Relaxed structures: DyIrSi3

A uniaxial stress strained DyIrSi3 along [100]. Positive strain is tensile. The atoms and the rest of the lattice relaxed, so that the only stress is the imposed one.

DyIrSi3 (I4mm), -2% uniaxial strain along [100], spin-polarized, relaxed in PBEsol (our DFT code):
{"group": "Imm2", "cell": {"a": 4.055, "b": 4.156, "c": 9.863}, "sites": [["Dy", "2a", 0, 0, 0.9997], ["Ir", "2a", 0, 0, 0.6527], ["Si", "2a", 0, 0, 0.4175], ["Si", "2b", 0, 0.5, 0.2693], ["Si", "2b", 0, 0.5, 0.7651]]}

DyIrSi3 (I4mm), -2% uniaxial strain along [100], spin-polarized, relaxed in r2SCAN (VASP) (doubtful: the cells may be in different spin or electronic states, so their differences needn't come from the stated change):
{"group": "Imm2", "cell": {"a": 4.084, "b": 4.188, "c": 9.906}, "sites": [["Dy", "2a", 0, 0, 0.0004], ["Ir", "2a", 0, 0, 0.6531], ["Si", "2a", 0, 0, 0.4171], ["Si", "2b", 0, 0.5, 0.2687], ["Si", "2b", 0, 0.5, 0.7649]]}

DyIrSi3 (I4mm), -1% uniaxial strain along [100], spin-polarized, relaxed in PBEsol (our DFT code):
{"group": "Imm2", "cell": {"a": 4.096, "b": 4.146, "c": 9.83}, "sites": [["Dy", "2a", 0, 0, 0], ["Ir", "2a", 0, 0, 0.6532], ["Si", "2a", 0, 0, 0.4172], ["Si", "2b", 0, 0.5, 0.268], ["Si", "2b", 0, 0.5, 0.766]]}

DyIrSi3 (I4mm), -1% uniaxial strain along [100], spin-polarized, relaxed in r2SCAN (VASP) (doubtful: the cells may be in different spin or electronic states, so their differences needn't come from the stated change):
{"group": "Imm2", "cell": {"a": 4.126, "b": 4.179, "c": 9.874}, "sites": [["Dy", "2b", 0, 0.5, 0.0006], ["Ir", "2b", 0, 0.5, 0.6536], ["Si", "2a", 0, 0, 0.2676], ["Si", "2a", 0, 0, 0.7656], ["Si", "2b", 0, 0.5, 0.4169]]}

DyIrSi3 (I4mm), +1% uniaxial strain along [100], spin-polarized, relaxed in PBEsol (our DFT code):
{"group": "Imm2", "cell": {"a": 4.129, "b": 4.179, "c": 9.766}, "sites": [["Dy", "2a", 0, 0, 0.9994], ["Ir", "2a", 0, 0, 0.3461], ["Si", "2a", 0, 0, 0.5834], ["Si", "2b", 0, 0.5, 0.2344], ["Si", "2b", 0, 0.5, 0.7325]]}

DyIrSi3 (I4mm), +1% uniaxial strain along [100], spin-polarized, relaxed in r2SCAN (VASP) (doubtful: the cells may be in different spin or electronic states, so their differences needn't come from the stated change):
{"group": "Imm2", "cell": {"a": 4.166, "b": 4.209, "c": 9.812}, "sites": [["Dy", "2a", 0, 0, 0.9989], ["Ir", "2a", 0, 0, 0.3456], ["Si", "2a", 0, 0, 0.5836], ["Si", "2b", 0, 0.5, 0.2346], ["Si", "2b", 0, 0.5, 0.7329]]}

DyIrSi3 (I4mm), +2% uniaxial strain along [100], spin-polarized, relaxed in PBEsol (our DFT code):
{"group": "Imm2", "cell": {"a": 4.122, "b": 4.22, "c": 9.736}, "sites": [["Dy", "2b", 0, 0.5, 0.999], ["Ir", "2b", 0, 0.5, 0.3457], ["Si", "2a", 0, 0, 0.2355], ["Si", "2a", 0, 0, 0.7317], ["Si", "2b", 0, 0.5, 0.5838]]}

DyIrSi3 (I4mm), +2% uniaxial strain along [100], spin-polarized, relaxed in r2SCAN (VASP) (doubtful: the cells may be in different spin or electronic states, so their differences needn't come from the stated change):
{"group": "Imm2", "cell": {"a": 4.162, "b": 4.251, "c": 9.766}, "sites": [["Dy", "2a", 0, 0, 0.9989], ["Ir", "2a", 0, 0, 0.3449], ["Si", "2a", 0, 0, 0.5838], ["Si", "2b", 0, 0.5, 0.2358], ["Si", "2b", 0, 0.5, 0.7322]]}

DyIrSi3 (I4mm), +2% uniaxial strain along [100], other dimensions held, spin-polarized, relaxed in PBEsol (our DFT code):
{"group": "Imm2", "cell": {"a": 4.137, "b": 4.22, "c": 9.798}, "sites": [["Dy", "2b", 0, 0.5, 0.9995], ["Ir", "2b", 0, 0.5, 0.3456], ["Si", "2a", 0, 0, 0.2353], ["Si", "2a", 0, 0, 0.7322], ["Si", "2b", 0, 0.5, 0.5831]]}

DyIrSi3 (I4mm), +2% uniaxial strain along [100], other dimensions held, spin-polarized, relaxed in r2SCAN (VASP) (doubtful: the cells may be in different spin or electronic states, so their differences needn't come from the stated change):
{"group": "Imm2", "cell": {"a": 4.168, "b": 4.251, "c": 9.83}, "sites": [["Dy", "2b", 0, 0.5, 0.9994], ["Ir", "2b", 0, 0.5, 0.3449], ["Si", "2a", 0, 0, 0.2358], ["Si", "2a", 0, 0, 0.7324], ["Si", "2b", 0, 0.5, 0.5831]]}
